Computed properties of Y2Zr6SO (Fm-3m)

This crystal was built from ScZr3O (Pm-3m) by replacing 50% of the O by S in an ordered pattern, then replacing Sc by Y.

The geometry is from r2SCAN (VASP, 520 eV cutoff) under symmetry constraints. Single-point runs followed with the hybrid HSE06 (VASP). Values from PBEsol (VASP) and the machine-learned potential SevenNet-0 follow a separate relaxation.

Computing times, on virtual CPUs of a shared Intel Xeon server
Method | k-points | One run
r2SCAN (VASP) | 7×7×7 | 4.6 min on 2 CPUs
PBEsol (VASP) | 7×7×7 | 2.3 min on 2 CPUs
TM (VASP) | 7×7×7 | 5.8 min on 2 CPUs
SCAN (VASP) | 7×7×7 | 13 min on 2 CPUs
HSE06 (VASP) | 6×6×6 | 28 min on 16 CPUs
SevenNet-0 | n/a | under 1 s on 1 CPU
One run is the wall time to compute the 10-atom cell from scratch, at fixed geometry with those k-points, plus any analysis of its bands, orbitals and charges, which differs between methods. HSE06 (VASP) takes its exact exchange from every second k-point along each axis.

The formation energy's elemental references include the S8 molecule. HSE06 tends to make a metal's bands too wide and its moments too large, so a GGA is often nearer to measurement. The density of states is a broadened average over interpolated bands, and can be 20% or more from the value at the Fermi level itself.

Method | Formation energy (eV/atom) | Volume per atom (Å³) | Bulk modulus (GPa) | Density of states at E_F (states/eV per atom)
r2SCAN | −0.938 | 22.07 | n/a | 0.59
HSE06 | n/a | n/a | n/a | 0.32
PBEsol | −0.915 | 21.25 | n/a | 0.73
SevenNet-0 | −0.698 | 21.13 | 104 | n/a

It has no band gap in r2SCAN, and the states at the Fermi level are mainly Zr d. It has none in HSE06 either.

At 0 K, SevenNet-0 finds it unstable, with imaginary vibration at the zone centre (down to 123i cm⁻¹).

Cubic, Fm-3m (No. 225), with a = 9.594 Å
S 4a (0, 0, 0)
O 4b (0, 0, 1/2)
Y 8c (1/4, 1/4, 1/4)
Zr 24e (0, 0, 0.267)